Relaxed structures: InTl2GaSe4

Biaxial strain was applied to InTl2GaSe4 in the (001) plane. Positive strain is tensile. Indices refer to the conventional cell of the ordered crystal (P2/m). On the hexagonal axes of the simpler crystal in which In and Ga aren't told apart, (001) is of the type {0001}. The atoms and the rest of the lattice relaxed, so that the only stress is the imposed one.

InTl2GaSe4 (P2/m), +0.5% biaxial strain in the (001) plane, relaxed in PBEsol (GPAW):
{"group": "P2/m", "cell": {"a": 6.847, "b": 3.931, "c": 7.46, "beta": 90.01}, "sites": [["Ga", "1e", 0.5, 0.5, 0], ["In", "1a", 0, 0, 0], ["Se", "2m", 0.3438, 0, 0.8059], ["Se", "2n", 0.1798, 0.5, 0.1988], ["Tl", "1c", 0, 0, 0.5], ["Tl", "1h", 0.5, 0.5, 0.5]]}

InTl2GaSe4 (P2/m), +1% biaxial strain in the (001) plane, relaxed in PBEsol (GPAW):
{"group": "P2/m", "cell": {"a": 6.881, "b": 3.951, "c": 7.432, "beta": 90.0}, "sites": [["Ga", "1e", 0.5, 0.5, 0], ["In", "1a", 0, 0, 0], ["Se", "2m", 0.3438, 0, 0.8058], ["Se", "2n", 0.1798, 0.5, 0.1986], ["Tl", "1c", 0, 0, 0.5], ["Tl", "1h", 0.5, 0.5, 0.5]]}

InTl2GaSe4 (P2/m), +1.5% biaxial strain in the (001) plane, relaxed in PBEsol (GPAW):
{"group": "P2/m", "cell": {"a": 6.915, "b": 3.97, "c": 7.403, "beta": 90.0}, "sites": [["Ga", "1e", 0.5, 0.5, 0], ["In", "1a", 0, 0, 0], ["Se", "2m", 0.3437, 0, 0.8058], ["Se", "2n", 0.1797, 0.5, 0.1984], ["Tl", "1c", 0, 0, 0.5], ["Tl", "1h", 0.5, 0.5, 0.5]]}

InTl2GaSe4 (P2/m), +1.5% biaxial strain in the (001) plane, other dimensions held, relaxed in PBEsol (GPAW):
{"group": "P2/m", "cell": {"a": 6.915, "b": 3.97, "c": 7.488, "beta": 90.0}, "sites": [["Ga", "1e", 0.5, 0.5, 0], ["In", "1a", 0, 0, 0], ["Se", "2m", 0.3438, 0, 0.1925], ["Se", "2n", 0.1797, 0.5, 0.803], ["Tl", "1c", 0, 0, 0.5], ["Tl", "1h", 0.5, 0.5, 0.5]]}
